Relaxed structures: RhNiCu2Al4

In RhNiCu2Al4, every Cu atom was replaced by Ti, Ag or Pt. Each began in the structure of RhNiCu2Al4, and the atoms and the lattice relaxed within its symmetry.

RhNiTi2Al4 (Imm2), relaxed in PBEsol:
{"group": "Imm2", "cell": {"a": 5.804, "b": 6.075, "c": 12.884}, "sites": [["Al", "8e", 0.2399, 0.2209, 0.5032], ["Al", "8e", 0.2431, 0.2551, 0.2387], ["Ni", "2a", 0, 0, 0.3555], ["Ni", "2a", 0, 0, 0.6316], ["Rh", "2a", 0, 0, 0.119], ["Rh", "2b", 0, 0.5, 0.1221], ["Ti", "2a", 0, 0, 0.8828], ["Ti", "2b", 0, 0.5, 0.3785], ["Ti", "2b", 0, 0.5, 0.6137], ["Ti", "2b", 0, 0.5, 0.8662]]}

RhNiAg2Al4 (Imm2), relaxed in r2SCAN:
{"group": "Imm2", "cell": {"a": 6.09, "b": 6.106, "c": 12.254}, "sites": [["Ag", "2a", 0, 0, 0.3768], ["Ag", "2a", 0, 0, 0.621], ["Ag", "2a", 0, 0, 0.866], ["Ag", "2b", 0, 0.5, 0.8714], ["Al", "8e", 0.232, 0.2532, 0.2396], ["Al", "8e", 0.2378, 0.2751, 0.5028], ["Ni", "2b", 0, 0.5, 0.366], ["Ni", "2b", 0, 0.5, 0.637], ["Rh", "2a", 0, 0, 0.1196], ["Rh", "2b", 0, 0.5, 0.1099]]}

RhNiAg2Al4 (Imm2), relaxed in PBEsol:
{"group": "Imm2", "cell": {"a": 6.075, "b": 6.084, "c": 12.22}, "sites": [["Ag", "2a", 0, 0, 0.3767], ["Ag", "2a", 0, 0, 0.621], ["Ag", "2a", 0, 0, 0.8661], ["Ag", "2b", 0, 0.5, 0.8717], ["Al", "8e", 0.2329, 0.2528, 0.24], ["Al", "8e", 0.2382, 0.2741, 0.5023], ["Ni", "2b", 0, 0.5, 0.3658], ["Ni", "2b", 0, 0.5, 0.637], ["Rh", "2a", 0, 0, 0.1196], ["Rh", "2b", 0, 0.5, 0.1102]]}

RhNiPt2Al4 (Imm2), relaxed in PBEsol:
{"group": "Imm2", "cell": {"a": 5.924, "b": 5.963, "c": 12.155}, "sites": [["Al", "8e", 0.2358, 0.2604, 0.2517], ["Al", "8e", 0.2493, 0.256, 0.5061], ["Ni", "2b", 0, 0.5, 0.118], ["Ni", "2b", 0, 0.5, 0.3868], ["Pt", "2a", 0, 0, 0.3787], ["Pt", "2a", 0, 0, 0.6282], ["Pt", "2a", 0, 0, 0.8787], ["Pt", "2b", 0, 0.5, 0.8767], ["Rh", "2a", 0, 0, 0.1299], ["Rh", "2b", 0, 0.5, 0.6347]]}

RhNiPt2Al4 (Imm2), held on the lattice of RhNiCu2Al4, relaxed in r2SCAN:
{"group": "Imm2", "cell": {"a": 5.869, "b": 5.883, "c": 11.78}, "sites": [["Al", "8e", 0.2386, 0.2337, 0.4982], ["Al", "8e", 0.2439, 0.2495, 0.244], ["Ni", "2a", 0, 0, 0.3632], ["Ni", "2a", 0, 0, 0.6317], ["Pt", "2a", 0, 0, 0.8732], ["Pt", "2b", 0, 0.5, 0.3722], ["Pt", "2b", 0, 0.5, 0.6214], ["Pt", "2b", 0, 0.5, 0.8704], ["Rh", "2a", 0, 0, 0.1155], ["Rh", "2b", 0, 0.5, 0.1206]]}

RhNiPt2Al4 (Imm2), held on the lattice of RhNiCu2Al4, relaxed in PBEsol:
{"group": "Imm2", "cell": {"a": 5.863, "b": 5.875, "c": 11.767}, "sites": [["Al", "8e", 0.2387, 0.2336, 0.4982], ["Al", "8e", 0.2437, 0.2496, 0.244], ["Ni", "2a", 0, 0, 0.363], ["Ni", "2a", 0, 0, 0.6322], ["Pt", "2a", 0, 0, 0.8733], ["Pt", "2b", 0, 0.5, 0.3725], ["Pt", "2b", 0, 0.5, 0.6215], ["Pt", "2b", 0, 0.5, 0.87], ["Rh", "2a", 0, 0, 0.1152], ["Rh", "2b", 0, 0.5, 0.1205]]}
